Relaxed structures: Ba2Ag3Sn5

In Ba2Ag3Sn5, one Ba atom in 6 was replaced by Y or La. All runs used one cell of 30 atoms, in which the atoms and the lattice relaxed.

Ba2Ag3Sn5 (C222), relaxed in r2SCAN:
{"group": "C222", "cell": {"a": 7.155, "b": 7.345, "c": 10.981}, "sites": [["Ag", "2a", 0, 0, 0], ["Ag", "4k", 0.25, 0.25, 0.8952], ["Ba", "4k", 0.25, 0.25, 0.2336], ["Sn", "2b", 0, 0.5, 0], ["Sn", "2c", 0, 0.5, 0.5], ["Sn", "2d", 0, 0, 0.5], ["Sn", "4k", 0.25, 0.25, 0.6429]]}

Ba2Ag3Sn5 (C222), relaxed in PBEsol:
{"group": "C222", "cell": {"a": 7.052, "b": 7.254, "c": 10.857}, "sites": [["Ag", "2a", 0, 0, 0], ["Ag", "4k", 0.25, 0.25, 0.8964], ["Ba", "4k", 0.25, 0.25, 0.2335], ["Sn", "2b", 0, 0.5, 0], ["Sn", "2c", 0, 0.5, 0.5], ["Sn", "2d", 0, 0, 0.5], ["Sn", "4k", 0.25, 0.25, 0.6466]]}

Y substituting for Ba in Ba2Ag3Sn5 (C222), 1 in 6, relaxed in r2SCAN:
30
Lattice="-4.9999 -5.0482 0 0 0 -10.9963 5.209 -10.3051 0" pbc="T T T"
Sn 2.684 -12.828 -10.952
Sn 2.664 -7.713 -10.952
Sn -2.43 -7.642 -10.975
Ag 5.185 -10.301 -10.891
Ag 0.163 -10.24 -10.891
Ag 0.07 -5.118 -10.95
Ag 2.674 -10.27 -9.768
Ag -2.371 -10.194 -9.797
Ag -2.49 -5.09 -9.797
Y 0.174 -12.794 -9.017
Ba 0.122 -7.697 -8.396
Ba 0.018 -2.539 -8.396
Sn 2.674 -10.27 -7.08
Sn -2.344 -10.206 -7.063
Sn -2.517 -5.078 -7.063
Sn 2.64 -12.836 -5.552
Sn 2.708 -7.705 -5.552
Sn 5.192 -10.294 -5.489
Sn 0.157 -10.247 -5.489
Sn -2.43 -7.642 -5.47
Sn 0.07 -5.118 -5.502
Sn 0.174 -12.794 -3.901
Sn 0.139 -7.655 -3.921
Sn 0 -2.581 -3.921
Ba 2.674 -10.27 -2.583
Ba -2.378 -10.194 -2.554
Ba -2.483 -5.09 -2.554
Ag 0.174 -12.794 -1.179
Ag 0.125 -7.683 -1.139
Ag 0.014 -2.552 -1.139

Y substituting for Ba in Ba2Ag3Sn5 (C222), 1 in 6, relaxed in PBEsol:
30
Lattice="-4.9358 -4.9713 0 0 0 -10.8822 5.1448 -10.1507 0" pbc="T T T"
Sn -2.398 -7.526 -10.866
Ag 0.07 -5.041 -10.856
Sn 2.665 -12.632 -10.836
Ag 0.157 -10.089 -10.787
Ag 5.128 -10.143 -10.787
Sn 2.62 -7.6 -10.836
Ag 2.642 -10.116 -9.69
Ag -2.348 -10.043 -9.716
Ag -2.448 -5.009 -9.716
Y 0.174 -12.602 -8.853
Ba 0.117 -7.579 -8.311
Ba 0.023 -2.503 -8.311
Sn -2.312 -10.06 -7.035
Sn 2.642 -10.116 -7.049
Sn -2.484 -4.993 -7.035
Sn 2.611 -12.638 -5.489
Sn 2.673 -7.594 -5.489
Sn 0.154 -10.102 -5.437
Sn 5.13 -10.13 -5.437
Sn -2.398 -7.526 -5.421
Sn 0.07 -5.041 -5.448
Sn 0.174 -12.602 -3.805
Sn 0.134 -7.545 -3.843
Sn 0.006 -2.537 -3.843
Ba 2.642 -10.116 -2.556
Ba -2.347 -10.046 -2.528
Ba -2.45 -5.007 -2.528
Ag 0.174 -12.602 -1.127
Ag 0.121 -7.575 -1.123
Ag 0.019 -2.507 -1.123

La substituting for Ba in Ba2Ag3Sn5 (C222), 1 in 6, relaxed in r2SCAN:
30
Lattice="-5.0412 -5.0786 0 0 0 -10.8999 5.2071 -10.323 0" pbc="T T T"
Ag 0.055 -5.134 -10.884
Ag 0.166 -15.391 -10.816
Sn 2.644 -12.882 -10.838
Ag 0.11 -10.279 -10.816
Sn 2.674 -7.708 -10.838
Ag 2.659 -10.295 -9.75
Ag -2.435 -10.205 -9.731
Ag -2.495 -5.141 -9.731
La 0.138 -12.835 -8.571
Ba 0.086 -7.705 -8.336
Ba 0.024 -2.562 -8.336
Sn 2.659 -10.295 -7.052
Sn -2.392 -10.236 -7.002
Sn -2.539 -5.11 -7.002
Sn 2.618 -12.86 -5.512
Sn 0.14 -10.283 -5.455
Sn 5.178 -10.307 -5.455
Sn 2.7 -7.731 -5.512
Sn 0.055 -5.134 -5.472
Sn -2.465 -7.673 -5.431
Sn 0.138 -12.835 -3.871
Sn 0.121 -7.681 -3.91
Sn -0.011 -2.586 -3.91
Ba -2.424 -10.241 -2.554
Ba -2.506 -5.106 -2.554
Ba 2.659 -10.295 -2.544
Ag 0.138 -12.835 -1.134
Ag 0.126 -7.715 -1.129
Ag -0.015 -2.553 -1.129
Sn -2.465 -7.673 -0.027

La substituting for Ba in Ba2Ag3Sn5 (C222), 1 in 6, relaxed in PBEsol:
30
Lattice="-4.9643 -4.9887 0 0 0 -10.7885 5.1709 -10.1831 0" pbc="T T T"
Ag 0.218 -15.159 -10.705
Sn 2.658 -12.702 -10.727
Ag 0.127 -10.128 -10.705
Sn 2.65 -7.596 -10.727
Ag 2.654 -10.149 -9.685
Ag -2.388 -10.046 -9.644
Ag -2.439 -5.057 -9.644
La 0.172 -12.643 -8.443
Ba 0.101 -7.592 -8.254
Ba 0.036 -2.523 -8.254
Sn -2.348 -10.087 -6.965
Sn 2.654 -10.149 -7.035
Sn -2.479 -5.017 -6.965
Sn 2.629 -12.661 -5.447
Sn 0.164 -10.15 -5.413
Sn 5.144 -10.148 -5.413
Sn -2.413 -7.552 -5.383
Sn 2.68 -7.636 -5.447
Sn 0.069 -5.057 -5.4
Sn 0.172 -12.643 -3.779
Sn 0.132 -7.587 -3.832
Sn 0.006 -2.528 -3.832
Ba -2.367 -10.086 -2.529
Ba 2.654 -10.149 -2.512
Ba -2.459 -5.017 -2.529
Ag 0.172 -12.643 -1.091
Ag 0.142 -7.607 -1.11
Ag -0.004 -2.508 -1.11
Sn -2.413 -7.552 -0.032
Ag 0.069 -5.057 -0.004
